Relaxed structures: CoTiO3

In CoTiO3, a fraction x of the Ti atoms was replaced by Sn. Every composition used one cell of 10 atoms with 2 of these sites, and the atoms and the lattice relaxed.

CoTiO3 (R-3), spin-polarized, relaxed in PBEsol (GPAW):
{"group": "R-3", "cell": {"a": 4.996, "c": 13.824}, "sites": [["Co", "6c", 0, 0, 0.3491], ["O", "18f", 0.0118, 0.6964, 0.7529], ["Ti", "6c", 0, 0, 0.1463]]}
